Relaxed structures: PbTiN2

In PbTiN2, every Ti atom was replaced by Zr or Hf. Each began in the structure of PbTiN2, and the atoms and the lattice relaxed within its symmetry.

PbZrN2 (P4/nmm), unstable to distortion according to a learned potential, relaxed in r2SCAN (VASP):
{"group": "P4/nmm", "origin": 2, "cell": {"a": 4.043, "c": 8.052}, "sites": [["N", "2b", 0.25, 0.75, 0.5], ["N", "2c", 0.25, 0.25, 0.855], ["Pb", "2c", 0.25, 0.25, 0.1353], ["Zr", "2c", 0.25, 0.25, 0.5995]]}

PbZrN2 (P4/nmm), unstable to distortion according to a learned potential, relaxed in PBEsol (VASP):
{"group": "P4/nmm", "origin": 2, "cell": {"a": 4.006, "c": 8.015}, "sites": [["N", "2b", 0.25, 0.75, 0.5], ["N", "2c", 0.25, 0.25, 0.8557], ["Pb", "2c", 0.25, 0.25, 0.1378], ["Zr", "2c", 0.25, 0.25, 0.6]]}

PbHfN2 (P4/nmm), unstable to distortion according to a learned potential, relaxed in r2SCAN (VASP):
{"group": "P4/nmm", "origin": 2, "cell": {"a": 4.02, "c": 7.952}, "sites": [["Hf", "2c", 0.25, 0.25, 0.5961], ["N", "2b", 0.25, 0.75, 0.5], ["N", "2c", 0.25, 0.25, 0.8513], ["Pb", "2c", 0.25, 0.25, 0.1363]]}

PbHfN2 (P4/nmm), held on the lattice of PbTiN2, relaxed in r2SCAN (VASP):
{"group": "P4/nmm", "origin": 2, "cell": {"a": 3.889, "c": 7.626}, "sites": [["Hf", "2c", 0.25, 0.25, 0.6014], ["N", "2b", 0.25, 0.75, 0.5], ["N", "2c", 0.25, 0.25, 0.8632], ["Pb", "2c", 0.25, 0.25, 0.1482]]}

PbHfN2 (P4/nmm), held on the lattice of PbTiN2, relaxed in PBEsol (VASP):
{"group": "P4/nmm", "origin": 2, "cell": {"a": 3.861, "c": 7.563}, "sites": [["Hf", "2c", 0.25, 0.25, 0.6026], ["N", "2b", 0.25, 0.75, 0.5], ["N", "2c", 0.25, 0.25, 0.8657], ["Pb", "2c", 0.25, 0.25, 0.1517]]}
